Crystal record: PbMgZr2O6 (R3m)

PbMgZr2O6 was derived from BaCaTi2O6 (R3m; itself made from BaTiO3 by substitution) by replacing Ba by Pb, then replacing Ti by Zr, then replacing Ca by Mg.

The geometry is from PBEsol (VASP, 520 eV cutoff) under symmetry constraints. Values from the machine-learned potential SevenNet-0 follow a separate relaxation.

Computing times, on virtual CPUs of a shared server
Method | k-points | One run
PBEsol (VASP) | 5×5×5 | 2 min on 1 CPU
SevenNet-0 | n/a | under 1 s on 1 CPU
One run is the wall time to compute the 10-atom cell from scratch, at fixed geometry with those k-points, plus any analysis of its bands, orbitals and charges, which differs between methods.

A machine-learned potential finds that this structure, once disturbed, distorts and gains at least 110 meV per atom. Spin-orbit coupling is left out of the properties listed below, though the crystal holds Pb.

data_PbMgZr2O6
_symmetry_space_group_name_H-M 'R3m'
_symmetry_Int_Tables_number 160
_cell_length_a 5.802
_cell_length_b 5.802
_cell_length_c 14.785
_cell_angle_alpha 90
_cell_angle_beta 90
_cell_angle_gamma 120
loop_
_atom_site_label
_atom_site_fract_x
_atom_site_fract_y
_atom_site_fract_z
O1 0.1781 0.3562 0.3126
O2 0.3148 0.1574 0.1487
Mg1 0 0 0.5613
Zr1 0 0 0.2481
Zr2 0 0 0.7528
Pb1 0 0 0.0251

Mg has 3 O at 2.00 Å; Zr has 6 O at 1.99 to 2.22 Å; Pb has 3 O at 2.42 Å.

Band gap (eV): PBEsol gives 2.70
Formation energy (eV/atom): PBEsol gives −2.716, SevenNet-0 gives −2.592
Volume per atom (Å³): PBEsol gives 14.37, SevenNet-0 gives 15.08
Harmonic-mean electron mass (m_e): PBEsol gives 0.627
Harmonic-mean hole mass (m_e): PBEsol gives 1.75

In PBEsol the gap is direct; the valence edge is mainly O p.

At 0 K, SevenNet-0 finds it unstable, with imaginary vibration at the zone centre (down to 166i cm⁻¹).